Orthorhombic Li4Cu4PAs3 from first principles

Li4Cu4PAs3 was modelled from Li4Fe4PAs3 (Amm2; itself made from LiFeAs by substitution) by replacing Fe by Cu.

PBEsol: plane-wave DFT (VASP), gave the structure
MACE-MPA-0: machine-learned potential, relaxed for itself

Computing times, on virtual CPUs of a shared server
Method | k-points | One run
PBEsol (VASP) | 8×5×5 | not given
MS2 (GPAW) | 8×5×5 | 4 min on 8 CPUs
MACE-MPA-0 | n/a | under 1 s on 1 CPU
One run is the wall time to compute the 12-atom cell from scratch, at fixed geometry with those k-points, plus any analysis of its bands, orbitals and charges, which differs between methods.

The density of states is a broadened average over interpolated bands, and can be 20% or more from the value at the Fermi level itself. The formation energy's elemental references include orthorhombic P.

The crystal is orthorhombic (Amm2). Its primitive cell in fractional coordinates:
a, b, c = 3.738, 7.265, 7.265 Å; α, β, γ = 62.26°, 90°, 90°
Li 0.5 0.587 0.587
Li 0 0.1527 0.6782
Li 0.5 0.0761 0.0761
Li 0 0.6782 0.1527
P 0.5 0.8667 0.8667
Cu 0 0.753 0.753
Cu 0.5 0.0006 0.5057
Cu 0 0.2516 0.2516
Cu 0.5 0.5057 0.0006
As 0 0.8766 0.374
As 0.5 0.3779 0.3779
As 0 0.374 0.8766

Method | Formation energy (eV/atom) | Volume per atom (Å³) | Bulk modulus (GPa) | Density of states within 0.4 eV of E_F (states/eV per atom)
PBEsol | −0.400 | 14.55 | n/a | 0.33
MACE-MPA-0 | −0.382 | 15.41 | 54 | n/a

It has no band gap in PBEsol, and the states at the Fermi level are mainly Cu d and As p.

At 0 K, MACE-MPA-0 finds no imaginary vibration in a supercell of 24 atoms.